Relaxed structures: ZrTiW2N2

In ZrTiW2N2, every Ti atom was replaced by V, Nb or Mo. Each began in the structure of ZrTiW2N2, and the atoms and the lattice relaxed within its symmetry.

ZrTiW2N2 (Amm2), relaxed in r2SCAN (our DFT code):
{"group": "Amm2", "cell": {"a": 3.041, "b": 7.014, "c": 7.401}, "sites": [["N", "2a", 0, 0, 0.0171], ["N", "2b", 0.5, 0, 0.4855], ["Ti", "2a", 0, 0, 0.2884], ["W", "4e", 0.5, 0.2136, 0.9973], ["Zr", "2a", 0, 0, 0.7144]]}

ZrTiW2N2 (Amm2), relaxed in PBEsol (our DFT code):
{"group": "Amm2", "cell": {"a": 3.019, "b": 6.973, "c": 7.369}, "sites": [["N", "2a", 0, 0, 0.016], ["N", "2b", 0.5, 0, 0.4854], ["Ti", "2a", 0, 0, 0.2892], ["W", "4e", 0.5, 0.212, 0.9981], ["Zr", "2a", 0, 0, 0.7132]]}

ZrTiW2N2 (Amm2), relaxed in optB86b-vdW (VASP):
{"group": "Amm2", "cell": {"a": 3.031, "b": 7.037, "c": 7.397}, "sites": [["N", "2a", 0, 0, 0.0163], ["N", "2b", 0.5, 0, 0.4853], ["Ti", "2a", 0, 0, 0.2891], ["W", "4e", 0.5, 0.2125, 0.9978], ["Zr", "2a", 0, 0, 0.7136]]}

ZrTiW2N2 (Amm2), relaxed in optPBE-vdW (VASP):
{"group": "Amm2", "cell": {"a": 3.053, "b": 7.088, "c": 7.458}, "sites": [["N", "2a", 0, 0, 0.0168], ["N", "2b", 0.5, 0, 0.4853], ["Ti", "2a", 0, 0, 0.2887], ["W", "4e", 0.5, 0.2134, 0.9975], ["Zr", "2a", 0, 0, 0.7142]]}

ZrTiW2N2 (Amm2), relaxed in r2SCAN+SOC (our DFT code):
{"group": "Amm2", "cell": {"a": 3.038, "b": 7.022, "c": 7.4}, "sites": [["N", "2a", 0, 0, 0.0171], ["N", "2b", 0.5, 0, 0.4853], ["Ti", "2a", 0, 0, 0.2885], ["W", "4e", 0.5, 0.2136, 0.9974], ["Zr", "2a", 0, 0, 0.7144]]}

ZrTiW2N2 (Amm2), relaxed in HSE06 (our DFT code):
{"group": "Amm2", "cell": {"a": 3.015, "b": 7.05, "c": 7.312}, "sites": [["N", "2a", 0, 0, 0.0174], ["N", "2b", 0.5, 0, 0.4853], ["Ti", "2a", 0, 0, 0.2879], ["W", "4e", 0.5, 0.2157, 0.9972], ["Zr", "2a", 0, 0, 0.7151]]}

ZrVW2N2 (Amm2), unstable to distortion according to a learned potential, relaxed in PBEsol (our DFT code):
{"group": "Amm2", "cell": {"a": 2.976, "b": 7.032, "c": 7.179}, "sites": [["N", "2a", 0, 0, 0.0234], ["N", "2b", 0.5, 0, 0.476], ["V", "2a", 0, 0, 0.2908], ["W", "4e", 0.5, 0.2138, 0.9983], ["Zr", "2a", 0, 0, 0.7131]]}

ZrVW2N2 (Amm2), unstable to distortion according to a learned potential, relaxed in optPBE-vdW (VASP):
{"group": "Amm2", "cell": {"a": 3.011, "b": 7.148, "c": 7.272}, "sites": [["N", "2a", 0, 0, 0.0239], ["N", "2b", 0.5, 0, 0.4758], ["V", "2a", 0, 0, 0.2905], ["W", "4e", 0.5, 0.215, 0.9979], ["Zr", "2a", 0, 0, 0.714]]}

ZrVW2N2 (Amm2), unstable to distortion according to a learned potential, relaxed in r2SCAN+SOC (our DFT code):
{"group": "Amm2", "cell": {"a": 2.991, "b": 7.084, "c": 7.215}, "sites": [["N", "2a", 0, 0, 0.0245], ["N", "2b", 0.5, 0, 0.4753], ["V", "2a", 0, 0, 0.2903], ["W", "4e", 0.5, 0.2152, 0.9979], ["Zr", "2a", 0, 0, 0.7141]]}

ZrVW2N2 (Amm2), unstable to distortion according to a learned potential, relaxed in HSE06 (our DFT code):
{"group": "Amm2", "cell": {"a": 2.98, "b": 7.096, "c": 7.106}, "sites": [["N", "2a", 0, 0, 0.024], ["N", "2b", 0.5, 0, 0.4744], ["V", "2a", 0, 0, 0.2909], ["W", "4e", 0.5, 0.216, 0.9986], ["Zr", "2a", 0, 0, 0.7134]]}

ZrNbW2N2 (Amm2), relaxed in PBEsol (our DFT code):
{"group": "Amm2", "cell": {"a": 3.015, "b": 6.957, "c": 7.6}, "sites": [["N", "2a", 0, 0, 0.0093], ["N", "2b", 0.5, 0, 0.4927], ["Nb", "2a", 0, 0, 0.2847], ["W", "4e", 0.5, 0.2111, 0.9984], ["Zr", "2a", 0, 0, 0.7164]]}

ZrNbW2N2 (Amm2), relaxed in optPBE-vdW (VASP):
{"group": "Amm2", "cell": {"a": 3.047, "b": 7.064, "c": 7.699}, "sites": [["N", "2a", 0, 0, 0.0102], ["N", "2b", 0.5, 0, 0.4927], ["Nb", "2a", 0, 0, 0.2836], ["W", "4e", 0.5, 0.2125, 0.9979], ["Zr", "2a", 0, 0, 0.7177]]}

ZrNbW2N2 (Amm2), relaxed in r2SCAN+SOC (our DFT code):
{"group": "Amm2", "cell": {"a": 3.032, "b": 6.986, "c": 7.666}, "sites": [["N", "2a", 0, 0, 0.0101], ["N", "2b", 0.5, 0, 0.4931], ["Nb", "2a", 0, 0, 0.2828], ["W", "4e", 0.5, 0.2126, 0.9979], ["Zr", "2a", 0, 0, 0.7184]]}

ZrNbW2N2 (Amm2), relaxed in HSE06 (our DFT code):
{"group": "Amm2", "cell": {"a": 3.035, "b": 6.973, "c": 7.554}, "sites": [["N", "2a", 0, 0, 0.0103], ["N", "2b", 0.5, 0, 0.4929], ["Nb", "2a", 0, 0, 0.2848], ["W", "4e", 0.5, 0.2115, 0.9978], ["Zr", "2a", 0, 0, 0.7164]]}

ZrMoW2N2 (Amm2), relaxed in PBEsol (our DFT code):
{"group": "Amm2", "cell": {"a": 2.971, "b": 6.976, "c": 7.508}, "sites": [["Mo", "2a", 0, 0, 0.2859], ["N", "2a", 0, 0, 0.0152], ["N", "2b", 0.5, 0, 0.4867], ["W", "4e", 0.5, 0.212, 0.9979], ["Zr", "2a", 0, 0, 0.7163]]}

ZrMoW2N2 (Amm2), relaxed in optB86b-vdW (VASP):
{"group": "Amm2", "cell": {"a": 2.98, "b": 7.044, "c": 7.54}, "sites": [["Mo", "2a", 0, 0, 0.2855], ["N", "2a", 0, 0, 0.0156], ["N", "2b", 0.5, 0, 0.4867], ["W", "4e", 0.5, 0.2126, 0.9977], ["Zr", "2a", 0, 0, 0.7169]]}

ZrMoW2N2 (Amm2), relaxed in optPBE-vdW (VASP):
{"group": "Amm2", "cell": {"a": 2.996, "b": 7.079, "c": 7.642}, "sites": [["Mo", "2a", 0, 0, 0.2843], ["N", "2a", 0, 0, 0.0157], ["N", "2b", 0.5, 0, 0.487], ["W", "4e", 0.5, 0.2135, 0.9974], ["Zr", "2a", 0, 0, 0.7182]]}

ZrMoW2N2 (Amm2), relaxed in r2SCAN+SOC (our DFT code):
{"group": "Amm2", "cell": {"a": 2.975, "b": 7.008, "c": 7.595}, "sites": [["Mo", "2a", 0, 0, 0.2834], ["N", "2a", 0, 0, 0.0157], ["N", "2b", 0.5, 0, 0.4867], ["W", "4e", 0.5, 0.2137, 0.9975], ["Zr", "2a", 0, 0, 0.7191]]}

ZrMoW2N2 (Amm2), relaxed in HSE06 (our DFT code):
{"group": "Amm2", "cell": {"a": 2.966, "b": 7.006, "c": 7.499}, "sites": [["Mo", "2a", 0, 0, 0.2861], ["N", "2a", 0, 0, 0.0162], ["N", "2b", 0.5, 0, 0.4877], ["W", "4e", 0.5, 0.2127, 0.9964], ["Zr", "2a", 0, 0, 0.7173]]}

ZrVW2N2 (Amm2), held on the lattice of ZrTiW2N2, relaxed in r2SCAN (our DFT code):
{"group": "Amm2", "cell": {"a": 3.041, "b": 7.015, "c": 7.401}, "sites": [["N", "2a", 0, 0, 0.0258], ["N", "2b", 0.5, 0, 0.4764], ["V", "2a", 0, 0, 0.289], ["W", "4e", 0.5, 0.2142, 0.9968], ["Zr", "2a", 0, 0, 0.7153]]}

ZrVW2N2 (Amm2), held on the lattice of ZrTiW2N2, relaxed in PBEsol (our DFT code):
{"group": "Amm2", "cell": {"a": 3.019, "b": 6.973, "c": 7.368}, "sites": [["N", "2a", 0, 0, 0.0244], ["N", "2b", 0.5, 0, 0.4768], ["V", "2a", 0, 0, 0.2899], ["W", "4e", 0.5, 0.2126, 0.9975], ["Zr", "2a", 0, 0, 0.714]]}

ZrVW2N2 (Amm2), held on the lattice of ZrTiW2N2, relaxed in optPBE-vdW (VASP):
{"group": "Amm2", "cell": {"a": 3.053, "b": 7.087, "c": 7.458}, "sites": [["N", "2a", 0, 0, 0.0251], ["N", "2b", 0.5, 0, 0.4767], ["V", "2a", 0, 0, 0.2894], ["W", "4e", 0.5, 0.2139, 0.9969], ["Zr", "2a", 0, 0, 0.7149]]}

ZrVW2N2 (Amm2), held on the lattice of ZrTiW2N2, relaxed in r2SCAN+SOC (our DFT code):
{"group": "Amm2", "cell": {"a": 3.038, "b": 7.022, "c": 7.4}, "sites": [["N", "2a", 0, 0, 0.0257], ["N", "2b", 0.5, 0, 0.4764], ["V", "2a", 0, 0, 0.2892], ["W", "4e", 0.5, 0.214, 0.9968], ["Zr", "2a", 0, 0, 0.7151]]}

ZrVW2N2 (Amm2), held on the lattice of ZrTiW2N2, relaxed in HSE06 (our DFT code):
{"group": "Amm2", "cell": {"a": 3.014, "b": 7.053, "c": 7.312}, "sites": [["N", "2a", 0, 0, 0.0255], ["N", "2b", 0.5, 0, 0.4756], ["V", "2a", 0, 0, 0.2902], ["W", "4e", 0.5, 0.2145, 0.9974], ["Zr", "2a", 0, 0, 0.7139]]}
